Relaxed structures: WMoSe4

Biaxial strain was applied to WMoSe4 in the (001) plane. Positive strain is tensile. Indices refer to the conventional cell of the ordered crystal (Pmma). On the hexagonal axes of the simpler crystal in which Mo and W aren't told apart, (001) is of the type {10-10}. The atoms and the rest of the lattice relaxed, so that the only stress is the imposed one.

WMoSe4 (Pmma), -0.5% biaxial strain in the (001) plane, relaxed in PBE+D3(BJ):
{"group": "Pmma", "cell": {"a": 12.695, "b": 3.262, "c": 5.688}, "sites": [["Mo", "2f", 0.25, 0.5, 0.8322], ["Se", "4i", 0.1176, 0, 0.6663], ["Se", "4j", 0.1178, 0.5, 0.1657], ["W", "2e", 0.25, 0, 0.3342]]}

WMoSe4 (Pmma), +0.5% biaxial strain in the (001) plane, relaxed in PBE+D3(BJ):
{"group": "Pmma", "cell": {"a": 12.823, "b": 3.295, "c": 5.673}, "sites": [["Mo", "2f", 0.25, 0.5, 0.8325], ["Se", "4i", 0.1191, 0, 0.6674], ["Se", "4j", 0.1193, 0.5, 0.1668], ["W", "2e", 0.25, 0, 0.3343]]}

WMoSe4 (Pmma), +1% biaxial strain in the (001) plane, relaxed in PBE+D3(BJ):
{"group": "Pmma", "cell": {"a": 12.887, "b": 3.312, "c": 5.665}, "sites": [["Mo", "2f", 0.25, 0.5, 0.8328], ["Se", "4i", 0.1199, 0, 0.6681], ["Se", "4j", 0.12, 0.5, 0.1675], ["W", "2e", 0.25, 0, 0.3346]]}

WMoSe4 (Pmma), +1% biaxial strain in the (001) plane, other dimensions held, relaxed in PBE+D3(BJ):
{"group": "Pmma", "cell": {"a": 12.887, "b": 3.312, "c": 5.68}, "sites": [["Mo", "2f", 0.25, 0.5, 0.8327], ["Se", "4i", 0.12, 0, 0.6678], ["Se", "4j", 0.1201, 0.5, 0.1673], ["W", "2e", 0.25, 0, 0.3345]]}
